Orthorhombic AgCd2AlTe4 from first principles

AgCd2AlTe4 was modelled from AgCd2AlTe4 (Pmm2; itself made from MgCdTe2 by substitution) by rearranging the Ag and Cd atoms into a pattern of space group Amm2.

r2SCAN: meta-GGA DFT (our DFT code), gave the structure
HSE06: hybrid DFT (our DFT code), at the r2SCAN geometry
PBEsol: plane-wave DFT (our DFT code), relaxed for itself

Computing times, on virtual CPUs of a shared Intel Xeon (Granite Rapids) server
Method | k-points | One run
r2SCAN (our DFT code) | 4×4×3 | 3 min on 4 CPUs
r2SCAN (VASP) | 4×4×3 | not given
PBEsol (our DFT code) | 4×4×3 | 3.3 min on 2 CPUs
SCAN (VASP) | 4×4×3 | not given
HSE06 (our DFT code) | 2×2×2 | 5.2 min on 4 CPUs
One run is the wall time to compute the 16-atom cell from scratch, at fixed geometry with those k-points, plus any analysis of its bands, orbitals and charges, which differs between methods.

Spin-orbit coupling is left out of the properties listed below, though the crystal holds Te.

The crystal is orthorhombic (Amm2). Its primitive cell in POSCAR format:
AgCd2AlTe4
1.0
-4.4943 0 -6.496
4.4943 0 -6.496
0 -9.0512 0
Al Cd Ag Te
2 4 2 8
Direct
0.4827 0.0007 0.5
0.0007 0.4827 0.5
0.4952 0.0187 0
0.0187 0.4952 0
0.0051 0.0051 0.2551
0.0051 0.0051 0.7449
0.4942 0.4942 0.2618
0.4942 0.4942 0.7382
0.3865 0.8712 0.2612
0.8712 0.3865 0.2612
0.8804 0.8804 0
0.389 0.389 0
0.3865 0.8712 0.7388
0.8712 0.3865 0.7388
0.8587 0.8587 0.5
0.3607 0.3607 0.5

Band gap (eV): r2SCAN gives 0.65, HSE06 gives 1.05, PBEsol gives 0.23
Formation energy (eV/atom): r2SCAN gives −0.472, PBEsol gives −0.312
Volume per atom (Å³): r2SCAN gives 33.03, PBEsol gives 32.05
Harmonic-mean electron mass (m_e): r2SCAN gives 0.111
Harmonic-mean hole mass (m_e): r2SCAN gives 0.28

In r2SCAN the gap is direct in this ordered cell; the valence edge is mainly Te p.

At 0 K, the machine-learned potential MACE-MPA-0 finds no imaginary vibration in a supercell of 64 atoms.